Relaxed structures: Sc2Ti2BiSb

One point defect at a time was put into Sc2Ti2BiSb: Sb-on-Ti antisite; Sb vacancy; Sc-on-Bi antisite. The perfect cell has 30 atoms. Its lattice was held, and the atoms relaxed.

A neutral Sb-on-Ti antisite in Sc2Ti2BiSb (I4mm), 30-atom cell, relaxed in r2SCAN:
30
Lattice="4.0738 -8.1477 0 -8.1477 -4.0738 0 2.0369 6.1107 -7.7777" pbc="T T T"
Sc -2.004 2.015 -7.707
Sc 2.004 2.059 -7.707
Sb 0.121 -4.068 -7.383
Sb 3.953 -0.006 -7.383
Sb -4.074 0 -7.162
Sb -0.008 -0.041 -7.182
Sb 0.008 4.115 -7.182
Ti -0.076 -5.992 -5.18
Sb -2.037 -4.074 -5.193
Ti 2.03 -4.009 -5.188
Ti -3.998 -2.155 -5.18
Ti -0.095 -2.148 -5.18
Ti 4.168 -1.926 -5.18
Ti 2.043 -0.065 -5.188
Ti -6.109 -0.039 -5.181
Ti -2.038 0.039 -5.181
Ti 0 2.037 -5.187
Bi -4.074 -8.106 -3.079
Bi 0 -8.148 -3.091
Bi 0 -0.042 -3.079
Bi -4.183 -4.069 -2.871
Bi 0.109 -4.079 -2.871
Sc 2.078 -6.142 -2.474
Sc -6.152 -2.006 -2.474
Sc -2.038 -6.094 -2.378
Sc -2.036 -2.054 -2.378
Sc 2.037 -2.037 -2.364
Sc -4.082 -8.167 -0.044
Sc 0 -8.148 -0.044
Sc 0.008 0.02 -0.044

A neutral Sb-on-Ti antisite in Sc2Ti2BiSb (I4mm), 30-atom cell, relaxed in PBEsol:
30
Lattice="4.0243 -8.0486 0 -8.0486 -4.0243 0 2.0121 6.0364 -7.7232" pbc="T T T"
Sc -1.971 1.983 -7.673
Sc 1.971 2.042 -7.673
Sb 0.12 -4.025 -7.323
Sb 3.904 0.001 -7.323
Sb -4.024 0 -7.105
Sb -0.004 -0.046 -7.129
Sb 0.004 4.07 -7.129
Sb -2.012 -4.024 -5.158
Ti 2.006 -3.979 -5.151
Ti 2.018 -0.045 -5.151
Ti -0.053 -5.925 -5.144
Ti -3.971 -2.124 -5.144
Ti -0.056 -2.127 -5.143
Ti 4.08 -1.898 -5.143
Ti -6.042 -0.037 -5.142
Ti -2.007 0.037 -5.142
Ti 0 2.012 -5.147
Bi -4.029 -8.002 -3.06
Bi 0 -8.049 -3.076
Bi 0.004 -0.047 -3.06
Bi -4.131 -4.014 -2.865
Bi 0.107 -4.034 -2.865
Sc 2.059 -6.073 -2.443
Sc -6.083 -1.975 -2.443
Sc -2.015 -6.02 -2.346
Sc -2.009 -2.029 -2.346
Sc 2.012 -2.012 -2.321
Sc -4.029 -8.068 -0.055
Sc 0 -8.049 -0.067
Sc 0.005 0.02 -0.055

A neutral Sb vacancy in Sc2Ti2BiSb (I4mm), 30-atom cell, relaxed in r2SCAN:
{"group": "I4", "cell": {"a": 9.109, "c": 15.555}, "sites": [["Bi", "2a", 0, 0, 0.9977], ["Bi", "8c", 0.0995, 0.2988, 0.4953], ["Sb", "8c", 0.0994, 0.3006, 0.7652], ["Sc", "2a", 0, 0, 0.4454], ["Sc", "2a", 0, 0, 0.8002], ["Sc", "8c", 0.0999, 0.2963, 0.2986], ["Sc", "8c", 0.1008, 0.3003, 0.9549], ["Ti", "4b", 0, 0.5, 0.1337], ["Ti", "8c", 0.0991, 0.7983, 0.135], ["Ti", "8c", 0.1022, 0.7984, 0.6336]]}

A neutral Sb vacancy in Sc2Ti2BiSb (I4mm), 30-atom cell, relaxed in PBEsol:
{"group": "I4", "cell": {"a": 8.999, "c": 15.446}, "sites": [["Bi", "2a", 0, 0, 0.398], ["Bi", "8c", 0.0994, 0.2987, 0.8956], ["Sb", "8c", 0.0988, 0.3008, 0.1651], ["Sc", "2a", 0, 0, 0.2013], ["Sc", "2a", 0, 0, 0.8438], ["Sc", "8c", 0.0997, 0.2953, 0.6991], ["Sc", "8c", 0.1004, 0.3001, 0.3541], ["Ti", "4b", 0, 0.5, 0.0335], ["Ti", "8c", 0.0987, 0.7987, 0.535], ["Ti", "8c", 0.1026, 0.7987, 0.0337]]}

A neutral Sc-on-Bi antisite in Sc2Ti2BiSb (I4mm), 30-atom cell, relaxed in r2SCAN:
{"group": "I4", "cell": {"a": 9.109, "c": 15.555}, "sites": [["Bi", "8c", 0.1025, 0.2996, 0.4958], ["Sb", "2a", 0, 0, 0.265], ["Sb", "8c", 0.1005, 0.3012, 0.7631], ["Sc", "2a", 0, 0, 0.4557], ["Sc", "2a", 0, 0, 0.8007], ["Sc", "2a", 0, 0, 0.998], ["Sc", "8c", 0.0999, 0.3034, 0.9554], ["Sc", "8c", 0.101, 0.301, 0.3009], ["Ti", "4b", 0, 0.5, 0.1327], ["Ti", "8c", 0.0957, 0.8022, 0.1308], ["Ti", "8c", 0.0974, 0.8015, 0.6339]]}

A neutral Sc-on-Bi antisite in Sc2Ti2BiSb (I4mm), 30-atom cell, relaxed in PBEsol:
{"group": "I4", "cell": {"a": 8.999, "c": 15.446}, "sites": [["Bi", "8c", 0.1031, 0.2991, 0.8959], ["Sb", "2a", 0, 0, 0.6645], ["Sb", "8c", 0.1005, 0.3011, 0.1632], ["Sc", "2a", 0, 0, 0.2015], ["Sc", "2a", 0, 0, 0.3978], ["Sc", "2a", 0, 0, 0.8543], ["Sc", "8c", 0.0997, 0.3042, 0.3546], ["Sc", "8c", 0.1007, 0.3009, 0.7015], ["Ti", "4b", 0, 0.5, 0.0326], ["Ti", "8c", 0.0971, 0.802, 0.5311], ["Ti", "8c", 0.0975, 0.8008, 0.034]]}
